Relaxed structures: SnSiC2

One point defect at a time was put into SnSiC2: C vacancy (site 1 of 6); Sn vacancy (site 2 of 3); Sn vacancy (site 3 of 3). The perfect cell has 36 atoms. Its lattice was held, and the atoms relaxed.

A neutral C vacancy (site 1 of 6) in SnSiC2 (P3m1), 36-atom cell, relaxed in PBEsol (VASP):
{"group": "P31m", "cell": {"a": 5.756, "c": 16.421}, "sites": [["C", "1a", 0, 0, 0.4003], ["C", "2b", "1/3", "2/3", 0.4007], ["C", "2b", "1/3", "2/3", 0.8532], ["C", "3c", 0, 0.3184, 0.0312], ["C", "3c", 0, 0.3308, 0.7042], ["C", "3c", 0, 0.6644, 0.2162], ["C", "3c", 0, 0.6662, 0.5519], ["Si", "1a", 0, 0, 0.5144], ["Si", "2b", "1/3", "2/3", 0.5145], ["Si", "3c", 0, 0.3651, 0.8192], ["Si", "3c", 0, 0.6683, 0.6674], ["Sn", "1a", 0, 0, 0.959], ["Sn", "2b", "1/3", "2/3", 0.9867], ["Sn", "3c", 0, 0.3293, 0.1635], ["Sn", "3c", 0, 0.666, 0.3477]]}

A neutral Sn vacancy (site 2 of 3) in SnSiC2 (P3m1), 36-atom cell, spin-polarized, relaxed in PBEsol (VASP) (doubtful):
{"group": "P31m", "cell": {"a": 5.756, "c": 16.421}, "sites": [["C", "1a", 0, 0, 0.0327], ["C", "1a", 0, 0, 0.7011], ["C", "2b", "1/3", "2/3", 0.0355], ["C", "2b", "1/3", "2/3", 0.7005], ["C", "3c", 0, 0.3176, 0.2176], ["C", "3c", 0, 0.3332, 0.5499], ["C", "3c", 0, 0.6648, 0.8496], ["C", "3c", 0, 0.666, 0.4003], ["Si", "1a", 0, 0, 0.8168], ["Si", "2b", "1/3", "2/3", 0.8162], ["Si", "3c", 0, 0.333, 0.6651], ["Si", "3c", 0, 0.6661, 0.5137], ["Sn", "2b", "1/3", "2/3", 0.1655], ["Sn", "3c", 0, 0.3307, 0.3473], ["Sn", "3c", 0, 0.669, 0.9851]]}

A neutral Sn vacancy (site 3 of 3) in SnSiC2 (P3m1), 36-atom cell, spin-polarized, relaxed in PBEsol (VASP):
{"group": "P31m", "cell": {"a": 5.756, "c": 16.421}, "sites": [["C", "1a", 0, 0, 0.4003], ["C", "1a", 0, 0, 0.8405], ["C", "2b", "1/3", "2/3", 0.4005], ["C", "2b", "1/3", "2/3", 0.8503], ["C", "3c", 0, 0.3162, 0.0357], ["C", "3c", 0, 0.3339, 0.7007], ["C", "3c", 0, 0.6659, 0.2184], ["C", "3c", 0, 0.6666, 0.55], ["Si", "1a", 0, 0, 0.5141], ["Si", "2b", "1/3", "2/3", 0.5141], ["Si", "3c", 0, 0.3325, 0.8169], ["Si", "3c", 0, 0.6675, 0.6654], ["Sn", "2b", "1/3", "2/3", 0.9832], ["Sn", "3c", 0, 0.3307, 0.165], ["Sn", "3c", 0, 0.6662, 0.3488]]}
